Relaxed structures: Nb6MoPd

Hydrostatic pressure was applied to Nb6MoPd. The atoms and the lattice relaxed at each pressure.

Nb6MoPd (Cmmm), at 3 GPa, relaxed in r2SCAN (VASP):
{"group": "Cmmm", "cell": {"a": 6.455, "b": 12.899, "c": 3.271}, "sites": [["Mo", "2a", 0, 0, 0], ["Nb", "4i", 0, 0.2546, 0], ["Nb", "8q", 0.2413, 0.1243, 0.5], ["Pd", "2b", 0, 0.5, 0]]}

Nb6MoPd (Cmmm), at 3 GPa, relaxed in PBEsol (GPAW):
{"group": "Cmmm", "cell": {"a": 6.408, "b": 12.763, "c": 3.243}, "sites": [["Mo", "2a", 0, 0, 0], ["Nb", "4i", 0, 0.2548, 0], ["Nb", "8q", 0.2415, 0.1245, 0.5], ["Pd", "2b", 0, 0.5, 0]]}

Nb6MoPd (Cmmm), at 6 GPa, relaxed in r2SCAN (VASP):
{"group": "Cmmm", "cell": {"a": 6.425, "b": 12.836, "c": 3.256}, "sites": [["Mo", "2a", 0, 0, 0], ["Nb", "4i", 0, 0.2547, 0], ["Nb", "8q", 0.2415, 0.1244, 0.5], ["Pd", "2b", 0, 0.5, 0]]}

Nb6MoPd (Cmmm), at 6 GPa, relaxed in PBEsol (GPAW):
{"group": "Cmmm", "cell": {"a": 6.379, "b": 12.702, "c": 3.229}, "sites": [["Mo", "2a", 0, 0, 0], ["Nb", "4i", 0, 0.2549, 0], ["Nb", "8q", 0.2416, 0.1246, 0.5], ["Pd", "2b", 0, 0.5, 0]]}

Nb6MoPd (Cmmm), at 12 GPa, relaxed in r2SCAN (VASP):
{"group": "Cmmm", "cell": {"a": 6.37, "b": 12.72, "c": 3.228}, "sites": [["Mo", "2a", 0, 0, 0], ["Nb", "4i", 0, 0.255, 0], ["Nb", "8q", 0.2418, 0.1245, 0.5], ["Pd", "2b", 0, 0.5, 0]]}

Nb6MoPd (Cmmm), at 12 GPa, relaxed in PBEsol (GPAW):
{"group": "Cmmm", "cell": {"a": 6.327, "b": 12.588, "c": 3.202}, "sites": [["Mo", "2a", 0, 0, 0], ["Nb", "4i", 0, 0.2552, 0], ["Nb", "8q", 0.2419, 0.1247, 0.5], ["Pd", "2b", 0, 0.5, 0]]}
